Relaxed structures: Al2InGaO6

The amount of Cl in Al2InGaO6 was varied, by putting it in place of one O atom (next to 1 Al and 3 Ga) in cells of 30 and 10 atoms. In each cell the atoms and the lattice relaxed.

Cl substituting for O (next to 1 Al and 3 Ga) in Al2InGaO6 (P-3m1), 5.56% Cl, relaxed in LDA (VASP):
{"group": "P31m", "cell": {"a": 5.503, "c": 12.134}, "sites": [["Al", "1a", 0, 0, 0.2265], ["Al", "2b", "1/3", "2/3", 0.2533], ["Al", "3c", 0, 0.6689, 0.7482], ["Cl", "1a", 0, 0, 0.4139], ["Ga", "3c", 0, 0.3716, 0.5155], ["In", "3c", 0, 0.3397, 0.9952], ["O", "1a", 0, 0, 0.0819], ["O", "2b", "1/3", "2/3", 0.0933], ["O", "2b", "1/3", "2/3", 0.4223], ["O", "3c", 0, 0.3316, 0.2498], ["O", "3c", 0, 0.3361, 0.7458], ["O", "3c", 0, 0.6701, 0.9027], ["O", "3c", 0, 0.6785, 0.5895]]}

Cl substituting for O (next to 1 Al and 3 Ga) in Al2InGaO6 (P-3m1), 16.7% Cl, spin-polarized, relaxed in LDA (VASP):
10
Lattice="3.2241 0 0 -1.612 2.7921 0 0 0 13.0157" pbc="T T T"
O 1.612 0.931 0.967
Al 1.612 0.931 2.827
O 0 0 2.865
Cl 1.612 0.931 5.184
Ga 0 0 7.18
O 0 1.861 8.027
O 0 0 9.923
Al 0 1.861 9.927
O 0 1.861 11.8
In 0 0 12.885
